ScPdCu2Ni2 (Imm2)

This crystal was modelled from ScPdNi4 (F-43m) by replacing 50% of the Ni by Cu in an ordered pattern.

How was it computed?
Our DFT code relaxed the cell in r2SCAN, with our DFT code's soft PAW datasets, plane waves to 500 eV, Gaussian smearing of 0.1 eV. A copy was also relaxed with the hybrid HSE06 (our DFT code) and PBEsol (our DFT code).

Computing times, on virtual CPUs of a shared AMD EPYC server
Method | k-points | One run
r2SCAN (our DFT code) | 10×10×10 | 2.3 min on 1 CPU
r2SCAN (VASP) | 10×10×10 | not given
PBEsol (our DFT code) | 10×10×10 | 84 s on 1 CPU
SCAN+rVV10 (VASP) | 10×10×10 | not given
r2SCAN+rVV10 (our DFT code) | 10×10×10 | 2 min on 1 CPU
HSE06 (our DFT code) | 8×8×8 | 95 s on 6 CPUs
HSEsol (our DFT code) | 8×8×8 | 87 s on 6 CPUs
One run is the wall time to compute the 6-atom cell from scratch, at fixed geometry with those k-points, plus any analysis of its bands, orbitals and charges, which differs between methods.

The properties listed below are for a state with no moment on Ni. HSE06 tends to make a metal's bands too wide and its moments too large, so a GGA is often nearer to measurement. The density of states is a broadened average over interpolated bands, and can be 20% or more from the value at the Fermi level itself.

Where are the atoms?
The crystal is orthorhombic (Imm2). Its primitive cell in extended XYZ format, in Å:
6
Lattice="-2.3924 3.3876 2.3996 0 0 4.7991 2.3924 3.3876 2.3996" pbc="T T T"
Sc 0 0.025 4.799
Ni 0 2.535 6
Ni 0 2.535 3.598
Cu 1.19 4.227 4.799
Cu -1.19 4.227 4.799
Pd 0 5.083 7.199

What does the calculation predict?
Property | Method and value
Formation energy (eV/atom) | r2SCAN gives −0.368, HSE06 gives −0.360, PBEsol gives −0.384
Volume per atom (Å³) | r2SCAN gives 12.96, HSE06 gives 13.18, PBEsol gives 12.77
Bulk modulus (GPa) | PBEsol gives 171
Density of states within 0.4 eV of E_F (states/eV per atom) | r2SCAN gives 0.74, HSE06 gives 0.37, PBEsol gives 0.81
Shear modulus (GPa) | PBEsol gives 78
Debye temperature from elasticity (K) | PBEsol gives 429

It has no band gap in r2SCAN. It has none in HSE06 or HSEsol either.

What is known of its stability?
At 0 K, r2SCAN finds no imaginary vibration at the zone centre. Its r2SCAN energy of mixing from ScPdNi4 and ScPdCu4 in the F-43m structure is −10 meV/atom.